Cr3FeO6 (Cmc21)

The starting structure is that of Y3AlO6 (Cmc21), with Y replaced by Cr, and Al replaced by Fe.

VASP relaxed the atoms and the lattice in PBE+U, with PBE PAW potentials (O, Cr_pv, Fe_pv), a 520 eV cutoff, Gaussian smearing of 0.05 eV, U = 3.7 eV on Cr d, U = 5.3 eV on Fe d and 4×4×5 k-points along the computed cell's own vectors. r2SCAN was run once at that geometry, with no U, from the same starting spins. Its potential for Cr has the 3p shell in the core. The spins are collinear and spin–orbit coupling is left out, so no moment has an orbital part. An atom's moment is the part within a sphere round it, so the atoms' moments needn't add up to the cell's. In a test, such moments on V to Ni lay typically 0.2 to 0.4 μB from measured ordered moments. In a test, a search of spin orders like the one below ended with antiparallel spins for three in four known antiferromagnets, and with parallel ones for seven in eight ferromagnets.

Computing times, on virtual CPUs of a shared Intel Xeon server
Method | k-points | Work | Runs | Total CPU time
PBE+U (VASP) | 4×4×5 | 1 cell of 20 atoms, relaxed | 6 | 87 min
r2SCAN (VASP) | 4×4×5 | 1 cell of 20 atoms, fixed geometry | 1 | 23 min
A total includes any relaxation, mostly from another method's geometry, and further runs for band edges, spin states, other properties or references, whose cells and meshes can differ.

A machine-learned potential finds that the relaxed structure, once disturbed, distorts and gains about 106 meV per atom or more. The atoms moved far, or the cell changed much in shape, as it relaxed. So its bonds may not be those of the starting structure. The PBE+U formation energy is against the pure elements, each relaxed by the same method but with no U on Cr or Fe. It includes the fitted corrections of Wang et al. (2021) that the Materials Project uses: −0.687 eV for each O, −1.999 eV for each Cr and −2.256 eV for each Fe. In a test on known compounds, such values lay typically 0.05 eV per atom from measured enthalpies, and over 0.18 in one case of ten. It doesn't show whether the crystal is stable against other compounds.

The crystal is orthorhombic (Cmc21). Its 20-atom cell in fractional coordinates:
a, b, c = 6.426, 6.426, 5.097 Å; α, β, γ = 90°, 90°, 102.85°
O 0.3575 0.2984 0.8458
O 0.2984 0.3575 0.3458
O 0.111 0.5768 0.8168
O 0.5768 0.111 0.3168
O 0.0263 0.9737 0.6966
O 0.2182 0.7818 0.3646
O 0.7818 0.2182 0.8646
O 0.9737 0.0263 0.1966
O 0.4232 0.889 0.8168
O 0.889 0.4232 0.3168
O 0.6425 0.7016 0.3458
O 0.7016 0.6425 0.8458
Cr 0.3227 0.0868 0.5521
Cr 0.0868 0.3227 0.0521
Cr 0.3841 0.6159 0.5821
Cr 0.6159 0.3841 0.0821
Cr 0.6773 0.9132 0.0521
Cr 0.9132 0.6773 0.5521
Fe 0.1541 0.8459 0.0112
Fe 0.8459 0.1541 0.5112

Spin moments in μB, in the same order of atoms:
PBE+U: 0.04 0.04 0.13 0.13 0.15 0.12 0.12 0.15 0.13 0.13 0.04 0.04 −2.92 −2.92 2.97 2.97 −2.92 −2.92 4.21 4.21
r2SCAN: 0.04 0.04 0.14 0.14 0.18 0.14 0.14 0.18 0.14 0.14 0.04 0.04 −2.82 −2.82 2.90 2.90 −2.82 −2.82 3.98 3.98

Net spin moment of the 20-atom cell: PBE+U gives 4.00 μB, r2SCAN gives 4.00 μB
Formation energy: PBE+U gives −2.000 eV/atom
Volume: PBE+U gives 10.26 Å³ per atom

In PBE+U the state given has antiparallel spins that don't cancel, and a gap at the computed k-points. Its spins started with sizes of 4 μB on Cr and 5 μB on Fe. The crystal was first relaxed from a start with parallel spins, and two other patterns of signs were then tried at that geometry. The lower lay 47 meV per atom of Cr or Fe below the first state, so it was relaxed in its turn and is the one given. The first had parallel spins, with a net moment of 28.00 μB for this cell. An order that wasn't tried may lie lower. The relaxation kept the symmetry of the atoms and their starting spins. Any distortions of under 0.02 Å were then averaged out.